Relaxed structures: CdTe

In CdTe, every Cd atom was replaced by Mg, Zn or Hg. Each began in the structure of CdTe, and the atoms and the lattice relaxed within its symmetry.

HgTe (P63mc), held on the lattice of CdTe, relaxed in LDA (GPAW):
{"group": "P6_3mc", "cell": {"a": 4.508, "c": 7.401}, "sites": [["Hg", "2b", "1/3", "2/3", 0.0009], ["Te", "2b", "1/3", "2/3", 0.375]]}

HgTe (P63mc), held on the lattice of CdTe, relaxed in r2SCAN (VASP):
{"group": "P6_3mc", "cell": {"a": 4.632, "c": 7.597}, "sites": [["Hg", "2b", "1/3", "2/3", 0.0007], ["Te", "2b", "1/3", "2/3", 0.3751]]}
